Relaxed structures: FeGe

In FeGe, every Fe atom was replaced by Mn, Co or Ru. Each began in the structure of FeGe, and the atoms and the lattice relaxed within its symmetry.

FeGe (P6/mmm), spin-polarized, relaxed in BEEF-vdW (VASP):
{"group": "P6/mmm", "cell": {"a": 4.975, "c": 4.071}, "sites": [["Fe", "3f", 0, 0.5, 0], ["Ge", "1a", 0, 0, 0], ["Ge", "2d", "1/3", "2/3", 0.5]]}

FeGe (P6/mmm), spin-polarized, relaxed in LDA (VASP):
{"group": "P6/mmm", "cell": {"a": 4.88, "c": 3.919}, "sites": [["Fe", "3f", 0, 0.5, 0], ["Ge", "1a", 0, 0, 0], ["Ge", "2d", "1/3", "2/3", 0.5]]}

FeGe (P6/mmm), spin-polarized, relaxed in HSE06 (our DFT code):
{"group": "P6/mmm", "cell": {"a": 5.072, "c": 4.205}, "sites": [["Fe", "3f", 0, 0.5, 0], ["Ge", "1a", 0, 0, 0], ["Ge", "2d", "1/3", "2/3", 0.5]]}

FeGe (P6/mmm), spin-polarized, relaxed in HSEsol (our DFT code):
{"group": "P6/mmm", "cell": {"a": 4.998, "c": 4.14}, "sites": [["Fe", "3f", 0, 0.5, 0], ["Ge", "1a", 0, 0, 0], ["Ge", "2d", "1/3", "2/3", 0.5]]}

MnGe (P6/mmm), spin-polarized, relaxed in r2SCAN (our DFT code):
{"group": "P6/mmm", "cell": {"a": 5.074, "c": 4.089}, "sites": [["Ge", "1a", 0, 0, 0], ["Ge", "2d", "1/3", "2/3", 0.5], ["Mn", "3f", 0, 0.5, 0]]}

MnGe (P6/mmm), spin-polarized, relaxed in PBEsol (our DFT code):
{"group": "P6/mmm", "cell": {"a": 5.012, "c": 3.994}, "sites": [["Ge", "1a", 0, 0, 0], ["Ge", "2d", "1/3", "2/3", 0.5], ["Mn", "3f", 0, 0.5, 0]]}

MnGe (P6/mmm), spin-polarized, relaxed in BEEF-vdW (VASP):
{"group": "P6/mmm", "cell": {"a": 5.106, "c": 4.077}, "sites": [["Ge", "1a", 0, 0, 0], ["Ge", "2d", "1/3", "2/3", 0.5], ["Mn", "3f", 0, 0.5, 0]]}

MnGe (P6/mmm), spin-polarized, relaxed in LDA (VASP):
{"group": "P6/mmm", "cell": {"a": 4.952, "c": 3.966}, "sites": [["Ge", "1a", 0, 0, 0], ["Ge", "2d", "1/3", "2/3", 0.5], ["Mn", "3f", 0, 0.5, 0]]}

MnGe (P6/mmm), spin-polarized, relaxed in HSEsol (our DFT code) (doubtful):
{"group": "P6/mmm", "cell": {"a": 5.376, "c": 4.226}, "sites": [["Ge", "1a", 0, 0, 0], ["Ge", "2d", "1/3", "2/3", 0.5], ["Mn", "3f", 0, 0.5, 0]]}

CoGe (P6/mmm), unstable to distortion according to a learned potential, relaxed in r2SCAN (our DFT code):
{"group": "P6/mmm", "cell": {"a": 4.93, "c": 3.838}, "sites": [["Co", "3f", 0, 0.5, 0], ["Ge", "1a", 0, 0, 0], ["Ge", "2d", "1/3", "2/3", 0.5]]}

CoGe (P6/mmm), unstable to distortion according to a learned potential, relaxed in PBEsol (our DFT code):
{"group": "P6/mmm", "cell": {"a": 4.916, "c": 3.827}, "sites": [["Co", "3f", 0, 0.5, 0], ["Ge", "1a", 0, 0, 0], ["Ge", "2d", "1/3", "2/3", 0.5]]}

CoGe (P6/mmm), unstable to distortion according to a learned potential, relaxed in BEEF-vdW (VASP):
{"group": "P6/mmm", "cell": {"a": 5.0, "c": 3.892}, "sites": [["Co", "3f", 0, 0.5, 0], ["Ge", "1a", 0, 0, 0], ["Ge", "2d", "1/3", "2/3", 0.5]]}

CoGe (P6/mmm), unstable to distortion according to a learned potential, relaxed in LDA (VASP):
{"group": "P6/mmm", "cell": {"a": 4.886, "c": 3.803}, "sites": [["Co", "3f", 0, 0.5, 0], ["Ge", "1a", 0, 0, 0], ["Ge", "2d", "1/3", "2/3", 0.5]]}

CoGe (P6/mmm), unstable to distortion according to a learned potential, relaxed in HSEsol (our DFT code):
{"group": "P6/mmm", "cell": {"a": 4.876, "c": 3.765}, "sites": [["Co", "3f", 0, 0.5, 0], ["Ge", "1a", 0, 0, 0], ["Ge", "2d", "1/3", "2/3", 0.5]]}

RuGe (P6/mmm), unstable to distortion according to a learned potential, relaxed in r2SCAN (our DFT code):
{"group": "P6/mmm", "cell": {"a": 5.382, "c": 3.959}, "sites": [["Ge", "1a", 0, 0, 0], ["Ge", "2d", "1/3", "2/3", 0.5], ["Ru", "3f", 0, 0.5, 0]]}

RuGe (P6/mmm), unstable to distortion according to a learned potential, relaxed in PBEsol (our DFT code):
{"group": "P6/mmm", "cell": {"a": 5.354, "c": 3.954}, "sites": [["Ge", "1a", 0, 0, 0], ["Ge", "2d", "1/3", "2/3", 0.5], ["Ru", "3f", 0, 0.5, 0]]}

RuGe (P6/mmm), unstable to distortion according to a learned potential, relaxed in BEEF-vdW (VASP):
{"group": "P6/mmm", "cell": {"a": 5.451, "c": 4.003}, "sites": [["Ge", "1a", 0, 0, 0], ["Ge", "2d", "1/3", "2/3", 0.5], ["Ru", "3f", 0, 0.5, 0]]}

RuGe (P6/mmm), unstable to distortion according to a learned potential, relaxed in LDA (VASP):
{"group": "P6/mmm", "cell": {"a": 5.328, "c": 3.943}, "sites": [["Ge", "1a", 0, 0, 0], ["Ge", "2d", "1/3", "2/3", 0.5], ["Ru", "3f", 0, 0.5, 0]]}

RuGe (P6/mmm), unstable to distortion according to a learned potential, relaxed in HSE06 (our DFT code):
{"group": "P6/mmm", "cell": {"a": 5.361, "c": 3.935}, "sites": [["Ge", "1a", 0, 0, 0], ["Ge", "2d", "1/3", "2/3", 0.5], ["Ru", "3f", 0, 0.5, 0]]}

RuGe (P6/mmm), unstable to distortion according to a learned potential, relaxed in HSEsol (our DFT code):
{"group": "P6/mmm", "cell": {"a": 5.325, "c": 3.905}, "sites": [["Ge", "1a", 0, 0, 0], ["Ge", "2d", "1/3", "2/3", 0.5], ["Ru", "3f", 0, 0.5, 0]]}

RuGe (P6/mmm), held on the lattice of FeGe, spin-polarized, relaxed in r2SCAN (our DFT code):
{"group": "P6/mmm", "cell": {"a": 4.986, "c": 4.111}, "sites": [["Ge", "1a", 0, 0, 0], ["Ge", "2d", "1/3", "2/3", 0.5], ["Ru", "3f", 0, 0.5, 0]]}

RuGe (P6/mmm), held on the lattice of FeGe, spin-polarized, relaxed in PBEsol (our DFT code):
{"group": "P6/mmm", "cell": {"a": 4.898, "c": 3.979}, "sites": [["Ge", "1a", 0, 0, 0], ["Ge", "2d", "1/3", "2/3", 0.5], ["Ru", "3f", 0, 0.5, 0]]}

RuGe (P6/mmm), held on the lattice of FeGe, spin-polarized, relaxed in BEEF-vdW (VASP) (doubtful):
{"group": "P6/mmm", "cell": {"a": 4.975, "c": 4.071}, "sites": [["Ge", "1a", 0, 0, 0], ["Ge", "2d", "1/3", "2/3", 0.5], ["Ru", "3f", 0, 0.5, 0]]}

RuGe (P6/mmm), held on the lattice of FeGe, spin-polarized, relaxed in LDA (VASP):
{"group": "P6/mmm", "cell": {"a": 4.88, "c": 3.919}, "sites": [["Ge", "1a", 0, 0, 0], ["Ge", "2d", "1/3", "2/3", 0.5], ["Ru", "3f", 0, 0.5, 0]]}

RuGe (P6/mmm), held on the lattice of FeGe, spin-polarized, relaxed in HSEsol (our DFT code):
{"group": "P6/mmm", "cell": {"a": 4.998, "c": 4.14}, "sites": [["Ge", "1a", 0, 0, 0], ["Ge", "2d", "1/3", "2/3", 0.5], ["Ru", "3f", 0, 0.5, 0]]}
